Relaxed structures: TaNb2SiC4

In TaNb2SiC4, every Si atom was replaced by Ti, V or Hf. Each began in the structure of TaNb2SiC4, and the atoms and the lattice relaxed within its symmetry.

TaNb2SiC4 (P3m1), relaxed in BEEF-vdW (VASP):
{"group": "P3m1", "cell": {"a": 3.301, "c": 11.289}, "sites": [["C", "1a", 0, 0, 0.517], ["C", "1a", 0, 0, 0.9992], ["C", "1b", "1/3", "2/3", 0.2554], ["C", "1c", "2/3", "1/3", 0.7366], ["Nb", "1b", "1/3", "2/3", 0.4387], ["Nb", "1c", "2/3", "1/3", 0.9307], ["Si", "1a", 0, 0, 0.6887], ["Ta", "1a", 0, 0, 0.1856]]}

TaNb2SiC4 (P3m1), relaxed in r2SCAN+rVV10 (our DFT code):
{"group": "P3m1", "cell": {"a": 3.29, "c": 11.21}, "sites": [["C", "1a", 0, 0, 0.5164], ["C", "1a", 0, 0, 0.9996], ["C", "1b", "1/3", "2/3", 0.2549], ["C", "1c", "2/3", "1/3", 0.7365], ["Nb", "1b", "1/3", "2/3", 0.439], ["Nb", "1c", "2/3", "1/3", 0.9312], ["Si", "1a", 0, 0, 0.6884], ["Ta", "1a", 0, 0, 0.186]]}

TaNb2SiC4 (P3m1), relaxed in rev-vdW-DF2 (CP2K):
{"group": "P3m1", "cell": {"a": 3.29, "c": 11.246}, "sites": [["C", "1a", 0, 0, 0.0005], ["C", "1a", 0, 0, 0.5166], ["C", "1b", "1/3", "2/3", 0.2539], ["C", "1c", "2/3", "1/3", 0.7371], ["Nb", "1b", "1/3", "2/3", 0.438], ["Nb", "1c", "2/3", "1/3", 0.931], ["Si", "1a", 0, 0, 0.6887], ["Ta", "1a", 0, 0, 0.1862]]}

TaNb2TiC4 (P3m1), unstable to distortion according to a learned potential, relaxed in r2SCAN (our DFT code):
{"group": "P3m1", "cell": {"a": 3.649, "c": 8.801}, "sites": [["C", "1a", 0, 0, 0.4709], ["C", "1a", 0, 0, 0.9647], ["C", "1b", "1/3", "2/3", 0.2217], ["C", "1c", "2/3", "1/3", 0.7127], ["Nb", "1b", "1/3", "2/3", 0.4753], ["Nb", "1c", "2/3", "1/3", 0.9576], ["Ta", "1a", 0, 0, 0.2268], ["Ti", "1a", 0, 0, 0.7223]]}

TaNb2TiC4 (P3m1), unstable to distortion according to a learned potential, relaxed in PBEsol (our DFT code):
{"group": "P3m1", "cell": {"a": 3.632, "c": 8.663}, "sites": [["C", "1a", 0, 0, 0.4719], ["C", "1a", 0, 0, 0.9644], ["C", "1b", "1/3", "2/3", 0.2179], ["C", "1c", "2/3", "1/3", 0.7093], ["Nb", "1b", "1/3", "2/3", 0.4772], ["Nb", "1c", "2/3", "1/3", 0.9612], ["Ta", "1a", 0, 0, 0.2266], ["Ti", "1a", 0, 0, 0.7235]]}

TaNb2TiC4 (P3m1), unstable to distortion according to a learned potential, relaxed in BEEF-vdW (VASP):
{"group": "P3m1", "cell": {"a": 3.66, "c": 8.819}, "sites": [["C", "1a", 0, 0, 0.4713], ["C", "1a", 0, 0, 0.9646], ["C", "1b", "1/3", "2/3", 0.2207], ["C", "1c", "2/3", "1/3", 0.712], ["Nb", "1b", "1/3", "2/3", 0.4758], ["Nb", "1c", "2/3", "1/3", 0.9579], ["Ta", "1a", 0, 0, 0.227], ["Ti", "1a", 0, 0, 0.7226]]}

TaNb2TiC4 (P3m1), unstable to distortion according to a learned potential, relaxed in r2SCAN+rVV10 (our DFT code):
{"group": "P3m1", "cell": {"a": 3.642, "c": 8.766}, "sites": [["C", "1a", 0, 0, 0.471], ["C", "1a", 0, 0, 0.9647], ["C", "1b", "1/3", "2/3", 0.2206], ["C", "1c", "2/3", "1/3", 0.7117], ["Nb", "1b", "1/3", "2/3", 0.4759], ["Nb", "1c", "2/3", "1/3", 0.9588], ["Ta", "1a", 0, 0, 0.2267], ["Ti", "1a", 0, 0, 0.7226]]}

TaNb2TiC4 (P3m1), unstable to distortion according to a learned potential, relaxed in HSE06 (our DFT code):
{"group": "P3m1", "cell": {"a": 3.633, "c": 8.75}, "sites": [["C", "1a", 0, 0, 0.4719], ["C", "1a", 0, 0, 0.9642], ["C", "1b", "1/3", "2/3", 0.2211], ["C", "1c", "2/3", "1/3", 0.7121], ["Nb", "1b", "1/3", "2/3", 0.4757], ["Nb", "1c", "2/3", "1/3", 0.9572], ["Ta", "1a", 0, 0, 0.2275], ["Ti", "1a", 0, 0, 0.7223]]}

TaNb2VC4 (P3m1), unstable to distortion according to a learned potential, relaxed in PBEsol (our DFT code):
{"group": "P3m1", "cell": {"a": 3.611, "c": 8.535}, "sites": [["C", "1a", 0, 0, 0.4759], ["C", "1a", 0, 0, 0.9616], ["C", "1b", "1/3", "2/3", 0.2241], ["C", "1c", "2/3", "1/3", 0.7035], ["Nb", "1b", "1/3", "2/3", 0.487], ["Nb", "1c", "2/3", "1/3", 0.95], ["Ta", "1a", 0, 0, 0.2285], ["V", "1a", 0, 0, 0.7212]]}

TaNb2VC4 (P3m1), unstable to distortion according to a learned potential, relaxed in BEEF-vdW (VASP):
{"group": "P3m1", "cell": {"a": 3.638, "c": 8.678}, "sites": [["C", "1a", 0, 0, 0.4751], ["C", "1a", 0, 0, 0.9618], ["C", "1b", "1/3", "2/3", 0.2268], ["C", "1c", "2/3", "1/3", 0.7044], ["Nb", "1b", "1/3", "2/3", 0.4866], ["Nb", "1c", "2/3", "1/3", 0.9475], ["Ta", "1a", 0, 0, 0.2292], ["V", "1a", 0, 0, 0.7206]]}

TaNb2VC4 (P3m1), unstable to distortion according to a learned potential, relaxed in r2SCAN+rVV10 (our DFT code):
{"group": "P3m1", "cell": {"a": 3.62, "c": 8.625}, "sites": [["C", "1a", 0, 0, 0.4748], ["C", "1a", 0, 0, 0.9618], ["C", "1b", "1/3", "2/3", 0.2269], ["C", "1c", "2/3", "1/3", 0.7043], ["Nb", "1b", "1/3", "2/3", 0.4871], ["Nb", "1c", "2/3", "1/3", 0.9478], ["Ta", "1a", 0, 0, 0.229], ["V", "1a", 0, 0, 0.7204]]}

TaNb2VC4 (P3m1), unstable to distortion according to a learned potential, relaxed in HSE06 (our DFT code):
{"group": "P3m1", "cell": {"a": 3.61, "c": 8.6}, "sites": [["C", "1a", 0, 0, 0.4757], ["C", "1a", 0, 0, 0.9609], ["C", "1b", "1/3", "2/3", 0.2288], ["C", "1c", "2/3", "1/3", 0.7025], ["Nb", "1b", "1/3", "2/3", 0.4891], ["Nb", "1c", "2/3", "1/3", 0.9446], ["Ta", "1a", 0, 0, 0.2308], ["V", "1a", 0, 0, 0.7196]]}

TaNb2HfC4 (P3m1), unstable to distortion according to a learned potential, relaxed in PBEsol (our DFT code):
{"group": "P3m1", "cell": {"a": 3.673, "c": 9.111}, "sites": [["C", "1a", 0, 0, 0.4649], ["C", "1a", 0, 0, 0.9719], ["C", "1b", "1/3", "2/3", 0.2091], ["C", "1c", "2/3", "1/3", 0.7457], ["Hf", "1a", 0, 0, 0.719], ["Nb", "1b", "1/3", "2/3", 0.4478], ["Nb", "1c", "2/3", "1/3", 0.9718], ["Ta", "1a", 0, 0, 0.2218]]}

TaNb2HfC4 (P3m1), unstable to distortion according to a learned potential, relaxed in BEEF-vdW (VASP):
{"group": "P3m1", "cell": {"a": 3.698, "c": 9.283}, "sites": [["C", "1a", 0, 0, 0.465], ["C", "1a", 0, 0, 0.9724], ["C", "1b", "1/3", "2/3", 0.2116], ["C", "1c", "2/3", "1/3", 0.7485], ["Hf", "1a", 0, 0, 0.7174], ["Nb", "1b", "1/3", "2/3", 0.4464], ["Nb", "1c", "2/3", "1/3", 0.9691], ["Ta", "1a", 0, 0, 0.2218]]}

TaNb2HfC4 (P3m1), unstable to distortion according to a learned potential, relaxed in r2SCAN+rVV10 (our DFT code):
{"group": "P3m1", "cell": {"a": 3.68, "c": 9.231}, "sites": [["C", "1a", 0, 0, 0.4649], ["C", "1a", 0, 0, 0.9726], ["C", "1b", "1/3", "2/3", 0.2118], ["C", "1c", "2/3", "1/3", 0.7479], ["Hf", "1a", 0, 0, 0.7171], ["Nb", "1b", "1/3", "2/3", 0.4467], ["Nb", "1c", "2/3", "1/3", 0.9693], ["Ta", "1a", 0, 0, 0.2218]]}

TaNb2HfC4 (P3m1), unstable to distortion according to a learned potential, relaxed in HSE06 (our DFT code):
{"group": "P3m1", "cell": {"a": 3.672, "c": 9.278}, "sites": [["C", "1a", 0, 0, 0.4643], ["C", "1a", 0, 0, 0.9732], ["C", "1b", "1/3", "2/3", 0.2127], ["C", "1c", "2/3", "1/3", 0.7513], ["Hf", "1a", 0, 0, 0.7161], ["Nb", "1b", "1/3", "2/3", 0.4448], ["Nb", "1c", "2/3", "1/3", 0.9678], ["Ta", "1a", 0, 0, 0.2217]]}

TaNb2HfC4 (P3m1), unstable to distortion according to a learned potential, relaxed in rev-vdW-DF2 (CP2K):
{"group": "P3m1", "cell": {"a": 3.68, "c": 9.199}, "sites": [["C", "1a", 0, 0, 0.4653], ["C", "1a", 0, 0, 0.9721], ["C", "1b", "1/3", "2/3", 0.2107], ["C", "1c", "2/3", "1/3", 0.7466], ["Hf", "1a", 0, 0, 0.7178], ["Nb", "1b", "1/3", "2/3", 0.4478], ["Nb", "1c", "2/3", "1/3", 0.9702], ["Ta", "1a", 0, 0, 0.2216]]}

TaNb2VC4 (P3m1), held on the lattice of TaNb2SiC4, relaxed in r2SCAN (our DFT code):
{"group": "P3m1", "cell": {"a": 3.296, "c": 11.224}, "sites": [["C", "1a", 0, 0, 0.5157], ["C", "1a", 0, 0, 0.9998], ["C", "1b", "1/3", "2/3", 0.2537], ["C", "1c", "2/3", "1/3", 0.7383], ["Nb", "1b", "1/3", "2/3", 0.4414], ["Nb", "1c", "2/3", "1/3", 0.9248], ["Ta", "1a", 0, 0, 0.1868], ["V", "1a", 0, 0, 0.6916]]}

TaNb2VC4 (P3m1), held on the lattice of TaNb2SiC4, relaxed in PBEsol (our DFT code):
{"group": "P3m1", "cell": {"a": 3.276, "c": 11.187}, "sites": [["C", "1a", 0, 0, 0.5167], ["C", "1a", 0, 0, 0.9997], ["C", "1b", "1/3", "2/3", 0.2542], ["C", "1c", "2/3", "1/3", 0.7376], ["Nb", "1b", "1/3", "2/3", 0.4412], ["Nb", "1c", "2/3", "1/3", 0.9239], ["Ta", "1a", 0, 0, 0.1866], ["V", "1a", 0, 0, 0.6921]]}

TaNb2VC4 (P3m1), held on the lattice of TaNb2SiC4, relaxed in BEEF-vdW (VASP):
{"group": "P3m1", "cell": {"a": 3.301, "c": 11.289}, "sites": [["C", "1a", 0, 0, 0.5157], ["C", "1a", 0, 0, 0.9998], ["C", "1b", "1/3", "2/3", 0.2542], ["C", "1c", "2/3", "1/3", 0.7387], ["Nb", "1b", "1/3", "2/3", 0.4409], ["Nb", "1c", "2/3", "1/3", 0.9243], ["Ta", "1a", 0, 0, 0.1864], ["V", "1a", 0, 0, 0.6921]]}

TaNb2VC4 (P3m1), held on the lattice of TaNb2SiC4, relaxed in r2SCAN+rVV10 (our DFT code):
{"group": "P3m1", "cell": {"a": 3.29, "c": 11.209}, "sites": [["C", "1a", 0, 0, 0.5159], ["C", "1a", 0, 0, 0.9999], ["C", "1b", "1/3", "2/3", 0.2538], ["C", "1c", "2/3", "1/3", 0.7381], ["Nb", "1b", "1/3", "2/3", 0.4413], ["Nb", "1c", "2/3", "1/3", 0.9247], ["Ta", "1a", 0, 0, 0.1867], ["V", "1a", 0, 0, 0.6916]]}

TaNb2VC4 (P3m1), held on the lattice of TaNb2SiC4, relaxed in HSE06 (our DFT code):
{"group": "P3m1", "cell": {"a": 3.284, "c": 11.186}, "sites": [["C", "1a", 0, 0, 0.5165], ["C", "1a", 0, 0, 0.9998], ["C", "1b", "1/3", "2/3", 0.2544], ["C", "1c", "2/3", "1/3", 0.7367], ["Nb", "1b", "1/3", "2/3", 0.4421], ["Nb", "1c", "2/3", "1/3", 0.9239], ["Ta", "1a", 0, 0, 0.1872], ["V", "1a", 0, 0, 0.6914]]}
